Relaxed structures: SrCaCu2O4

One point defect at a time was put into SrCaCu2O4: O vacancy; Ca vacancy. The perfect cell has 32 atoms. Its lattice was held, and the atoms relaxed.

SrCaCu2O4 (P4/mmm), relaxed in PBEsol (VASP):
{"group": "P4/mmm", "cell": {"a": 3.858, "c": 6.586}, "sites": [["Ca", "1c", 0.5, 0.5, 0], ["Cu", "2g", 0, 0, 0.2297], ["O", "4i", 0, 0.5, 0.2364], ["Sr", "1d", 0.5, 0.5, 0.5]]}

A neutral O vacancy in SrCaCu2O4 (P4/mmm), 32-atom cell, relaxed in PBEsol (VASP):
{"group": "Imm2", "cell": {"a": 7.715, "b": 7.715, "c": 13.172}, "sites": [["Ca", "4c", 0.2368, 0, 0.0053], ["Ca", "4c", 0.2491, 0, 0.4995], ["Cu", "4d", 0, 0.2467, 0.8853], ["Cu", "4d", 0, 0.2514, 0.6106], ["Cu", "4d", 0, 0.2516, 0.1183], ["Cu", "4d", 0, 0.253, 0.386], ["O", "2a", 0, 0, 0.1208], ["O", "2a", 0, 0, 0.3807], ["O", "2a", 0, 0, 0.6166], ["O", "2a", 0, 0, 0.8829], ["O", "2b", 0, 0.5, 0.1229], ["O", "2b", 0, 0.5, 0.607], ["O", "2b", 0, 0.5, 0.8821], ["O", "8e", 0.2411, 0.2646, 0.3817], ["O", "8e", 0.2497, 0.2497, 0.1186], ["Sr", "4c", 0.2409, 0, 0.7457], ["Sr", "4c", 0.2494, 0, 0.2514]]}

A neutral Ca vacancy in SrCaCu2O4 (P4/mmm), 32-atom cell, relaxed in PBEsol (VASP):
{"group": "I4/mmm", "cell": {"a": 7.715, "c": 13.172}, "sites": [["Ca", "2b", 0, 0, 0.5], ["Ca", "4c", 0, 0.5, 0], ["Cu", "16m", 0.2455, 0.2455, 0.1095], ["O", "16n", 0, 0.2462, 0.3839], ["O", "16n", 0, 0.263, 0.1246], ["Sr", "4d", 0, 0.5, 0.25], ["Sr", "4e", 0, 0, 0.2416]]}
